Relaxed structures: In3Ga3N4Sb2

In In3Ga3N4Sb2, every In atom was replaced by Al or As. Each began in the structure of In3Ga3N4Sb2, and the atoms and the lattice relaxed within its symmetry.

In3Ga3N4Sb2 (P3m1), unstable to distortion according to a learned potential, relaxed in rVV10:
{"group": "P3m1", "cell": {"a": 3.309, "c": 23.747}, "sites": [["Ga", "1b", "1/3", "2/3", 0.3988], ["Ga", "1c", "2/3", "1/3", 0.5087], ["Ga", "1c", "2/3", "1/3", 0.7494], ["In", "1b", "1/3", "2/3", 0.0106], ["In", "1b", "1/3", "2/3", 0.6287], ["In", "1c", "2/3", "1/3", 0.2772], ["N", "1b", "1/3", "2/3", 0.4827], ["N", "1b", "1/3", "2/3", 0.7222], ["N", "1c", "2/3", "1/3", 0.3731], ["N", "1c", "2/3", "1/3", 0.5913], ["Sb", "1b", "1/3", "2/3", 0.1416], ["Sb", "1c", "2/3", "1/3", 0.8657]]}

Al3Ga3N4Sb2 (P3m1), unstable to distortion according to a learned potential, relaxed in rVV10:
{"group": "P3m1", "cell": {"a": 3.194, "c": 22.296}, "sites": [["Al", "1b", "1/3", "2/3", 0.0186], ["Al", "1b", "1/3", "2/3", 0.628], ["Al", "1c", "2/3", "1/3", 0.2765], ["Ga", "1b", "1/3", "2/3", 0.3935], ["Ga", "1c", "2/3", "1/3", 0.5125], ["Ga", "1c", "2/3", "1/3", 0.7454], ["N", "1b", "1/3", "2/3", 0.4821], ["N", "1b", "1/3", "2/3", 0.7132], ["N", "1c", "2/3", "1/3", 0.3628], ["N", "1c", "2/3", "1/3", 0.6016], ["Sb", "1b", "1/3", "2/3", 0.1472], ["Sb", "1c", "2/3", "1/3", 0.8685]]}

As3Ga3N4Sb2 (P3m1), held on the lattice of In3Ga3N4Sb2, relaxed in rVV10:
{"group": "P3m1", "cell": {"a": 3.309, "c": 23.746}, "sites": [["As", "1b", "1/3", "2/3", 0.0211], ["As", "1b", "1/3", "2/3", 0.6267], ["As", "1c", "2/3", "1/3", 0.2797], ["Ga", "1b", "1/3", "2/3", 0.3914], ["Ga", "1c", "2/3", "1/3", 0.5025], ["Ga", "1c", "2/3", "1/3", 0.7566], ["N", "1b", "1/3", "2/3", 0.4755], ["N", "1b", "1/3", "2/3", 0.7338], ["N", "1c", "2/3", "1/3", 0.3641], ["N", "1c", "2/3", "1/3", 0.5867], ["Sb", "1b", "1/3", "2/3", 0.1364], ["Sb", "1c", "2/3", "1/3", 0.8754]]}
